Computed properties of Mo2TiN (P63/mmc)

Mo2TiN was modelled from Mo2CrN (P63/mmc; itself made from Ti2AlN by substitution) by replacing Cr by Ti.

Structure relaxed by PBEsol in the program Quantum ESPRESSO. Relaxed separately: the machine-learned potential SevenNet-0.

Computing times, on virtual CPUs of a shared Intel Xeon server
Method | k-points | One run
PBEsol (Quantum ESPRESSO) | 14×14×3 | 3 min on 6 CPUs
r2SCAN (VASP) | 14×14×3 | not given
SevenNet-0 | n/a | under 1 s on 1 CPU
One run is the wall time to compute the 8-atom cell from scratch, at fixed geometry with those k-points, plus any analysis of its bands, orbitals and charges, which differs between methods.

A machine-learned potential finds that this structure, once disturbed, distorts and gains at least 123 meV per atom. The density of states is a broadened average over interpolated bands, and can be 20% or more from the value at the Fermi level itself.

The crystal is hexagonal (P63/mmc). Its primitive cell in JSON:
{"lattice_angstrom": [[2.9908, 0.0, 0.0], [-1.4954, 2.5901, 0.0], [0.0, 0.0, 13.8032]], "species": ["N", "N", "Ti", "Ti", "Mo", "Mo", "Mo", "Mo"], "fractional": [[0.0, 0.0, 0.0], [0.0, 0.0, 0.5], [0.3333, 0.6667, 0.75], [0.6667, 0.3333, 0.25], [0.3333, 0.6667, 0.0848], [0.6667, 0.3333, 0.5848], [0.6667, 0.3333, 0.9152], [0.3333, 0.6667, 0.4152]]}

At 0 K, SevenNet-0 finds no imaginary vibration in a supercell of 32 atoms.

Formation energy (eV/atom): PBEsol gives −0.234, SevenNet-0 gives −0.397
Volume per atom (Å³): PBEsol gives 13.37, SevenNet-0 gives 13.14
Bulk modulus (GPa): SevenNet-0 gives 240
Density of states at E_F (states/eV per atom): PBEsol gives 0.68

It has no band gap in PBEsol, and the states at the Fermi level are mainly Ti d and Mo d.